Mg2SrSn2S5 (I4/mmm)

This crystal was modelled from Mg2PbSn2S5 (I4/mmm; itself made from PbSn4Te5 by substitution) by replacing Pb by Sr.

Method
The geometry is from PBE (VASP, 450 eV cutoff) under symmetry constraints. Single-point runs followed with SCAN (VASP). Values from the machine-learned potential SevenNet-0 follow a separate relaxation.

Computing times, on virtual CPUs of a shared server
Method | k-points | One run
PBE (VASP) | 7×7×7 | 3.7 min on 2 CPUs
SCAN (VASP) | 7×7×7 | 9.7 min on 2 CPUs
SevenNet-0 | n/a | under 1 s on 1 CPU
One run is the wall time to compute the 10-atom cell from scratch, at fixed geometry with those k-points, plus any analysis of its bands, orbitals and charges, which differs between methods.

A machine-learned potential finds that this structure, once disturbed, distorts and gains at least 13 meV per atom. The formation energy's elemental references include the S8 molecule.

Structure
Tetragonal, I4/mmm (No. 139), with a = 4.069 Å, c = 28.003 Å
Mg 4e (0, 0, 0.2038)
S 4e (0, 0, 0.1121), 2b (0, 0, 1/2), 4e (0, 0, 0.2933)
Sn 4e (0, 0, 0.3916)
Sr 2a (0, 0, 0)

Sr has 6 S at 2.88 to 3.14 Å; Mg has 6 S at 2.50 to 2.88 Å; Sn has 6 S at 2.75 to 3.04 Å.

Properties
Property | Method and value
Band gap (eV) | PBE gives 0.25, SCAN gives 0.37
Formation energy (eV/atom) | PBE gives −1.092, SevenNet-0 gives −1.089
Volume per atom (Å³) | PBE gives 23.18, SevenNet-0 gives 23.45

The PBE gap is so narrow that the bands may be crossed or inverted.

Stability
At 0 K, SevenNet-0 finds it unstable, with imaginary vibration at the zone centre (down to 78i cm⁻¹).